Relaxed structures: Cu2CdSiTe4

In Cu2CdSiTe4, a fraction x of the Cu atoms was replaced by Au. Every composition used one cell of 8 atoms with 2 of these sites, and the atoms and the lattice relaxed.

Cu2CdSiTe4 (I-42m), relaxed in PBEsol+D3(BJ) (GPAW):
{"group": "I-42m", "cell": {"a": 6.012, "c": 11.62}, "sites": [["Cd", "2a", 0, 0, 0], ["Cu", "4d", 0, 0.5, 0.25], ["Si", "2b", 0, 0, 0.5], ["Te", "8i", 0.2322, 0.2322, 0.6358]]}

Cu2CdSiTe4 (I-42m), relaxed in N12 (VASP):
{"group": "I-42m", "cell": {"a": 6.111, "c": 11.796}, "sites": [["Cd", "2a", 0, 0, 0], ["Cu", "4d", 0, 0.5, 0.25], ["Si", "2b", 0, 0, 0.5], ["Te", "8i", 0.2282, 0.2282, 0.634]]}

Cu2CdSiTe4 (I-42m), relaxed in sX-LDA (VASP):
{"group": "I-42m", "cell": {"a": 6.103, "c": 11.832}, "sites": [["Cd", "2a", 0, 0, 0], ["Cu", "4d", 0, 0.5, 0.25], ["Si", "2b", 0, 0, 0.5], ["Te", "8i", 0.2273, 0.2273, 0.6315]]}

Cu2CdSiTe4 (I-42m), relaxed in optB88-vdW (CP2K):
{"group": "I-42m", "cell": {"a": 6.25, "c": 12.06}, "sites": [["Cd", "2a", 0, 0, 0], ["Cu", "4d", 0, 0.5, 0.25], ["Si", "2b", 0, 0, 0.5], ["Te", "8i", 0.2301, 0.2301, 0.6343]]}

CuAuCdSiTe4 (I-4), relaxed in PBEsol (our DFT code):
{"group": "I-4", "cell": {"a": 6.19, "c": 11.956}, "sites": [["Au", "2d", 0, 0.5, 0.75], ["Cd", "2a", 0, 0, 0], ["Cu", "2c", 0, 0.5, 0.25], ["Si", "2b", 0, 0, 0.5], ["Te", "8g", 0.2194, 0.7581, 0.3691]]}

CuAuCdSiTe4 (I-4), relaxed in PBEsol+D3(BJ) (GPAW):
{"group": "I-4", "cell": {"a": 6.113, "c": 11.804}, "sites": [["Au", "2d", 0, 0.5, 0.75], ["Cd", "2a", 0, 0, 0], ["Cu", "2c", 0, 0.5, 0.25], ["Si", "2b", 0, 0, 0.5], ["Te", "8g", 0.2201, 0.7564, 0.3695]]}

CuAuCdSiTe4 (I-4), relaxed in N12 (VASP):
{"group": "I-4", "cell": {"a": 6.201, "c": 12.027}, "sites": [["Au", "2d", 0, 0.5, 0.75], ["Cd", "2a", 0, 0, 0], ["Cu", "2c", 0, 0.5, 0.25], ["Si", "2b", 0, 0, 0.5], ["Te", "8g", 0.2169, 0.7615, 0.3709]]}

CuAuCdSiTe4 (I-4), relaxed in r2SCAN+D3(BJ) (VASP):
{"group": "I-4", "cell": {"a": 6.208, "c": 11.966}, "sites": [["Au", "2d", 0, 0.5, 0.75], ["Cd", "2a", 0, 0, 0], ["Cu", "2c", 0, 0.5, 0.25], ["Si", "2b", 0, 0, 0.5], ["Te", "8g", 0.218, 0.7595, 0.3701]]}

CuAuCdSiTe4 (I-4), relaxed in HSE06 (our DFT code):
{"group": "I-4", "cell": {"a": 6.243, "c": 12.112}, "sites": [["Au", "2d", 0, 0.5, 0.75], ["Cd", "2a", 0, 0, 0], ["Cu", "2c", 0, 0.5, 0.25], ["Si", "2b", 0, 0, 0.5], ["Te", "8g", 0.2183, 0.7625, 0.3718]]}

CuAuCdSiTe4 (I-4), relaxed in sX-LDA (VASP):
{"group": "I-4", "cell": {"a": 6.169, "c": 12.066}, "sites": [["Au", "2d", 0, 0.5, 0.75], ["Cd", "2a", 0, 0, 0], ["Cu", "2c", 0, 0.5, 0.25], ["Si", "2b", 0, 0, 0.5], ["Te", "8g", 0.2179, 0.7635, 0.3728]]}

CuAuCdSiTe4 (I-4), relaxed in optB88-vdW (CP2K):
{"group": "I-4", "cell": {"a": 6.345, "c": 12.259}, "sites": [["Au", "2d", 0, 0.5, 0.75], ["Cd", "2a", 0, 0, 0], ["Cu", "2c", 0, 0.5, 0.25], ["Si", "2b", 0, 0, 0.5], ["Te", "8g", 0.2185, 0.7596, 0.3705]]}

Au2CdSiTe4 (I-42m), relaxed in PBEsol+D3(BJ) (GPAW):
{"group": "I-42m", "cell": {"a": 6.207, "c": 12.076}, "sites": [["Au", "4d", 0, 0.5, 0.25], ["Cd", "2a", 0, 0, 0], ["Si", "2b", 0, 0, 0.5], ["Te", "8i", 0.2318, 0.2318, 0.6252]]}

Au2CdSiTe4 (I-42m), relaxed in N12 (VASP):
{"group": "I-42m", "cell": {"a": 6.286, "c": 12.33}, "sites": [["Au", "4d", 0, 0.5, 0.25], ["Cd", "2a", 0, 0, 0], ["Si", "2b", 0, 0, 0.5], ["Te", "8i", 0.2274, 0.2274, 0.6242]]}

Au2CdSiTe4 (I-42m), relaxed in sX-LDA (VASP):
{"group": "I-42m", "cell": {"a": 6.235, "c": 12.332}, "sites": [["Au", "4d", 0, 0.5, 0.25], ["Cd", "2a", 0, 0, 0], ["Si", "2b", 0, 0, 0.5], ["Te", "8i", 0.2272, 0.2272, 0.623]]}

Au2CdSiTe4 (I-42m), relaxed in optB88-vdW (CP2K):
{"group": "I-42m", "cell": {"a": 6.405, "c": 12.634}, "sites": [["Au", "4d", 0, 0.5, 0.25], ["Cd", "2a", 0, 0, 0], ["Si", "2b", 0, 0, 0.5], ["Te", "8i", 0.229, 0.229, 0.6244]]}
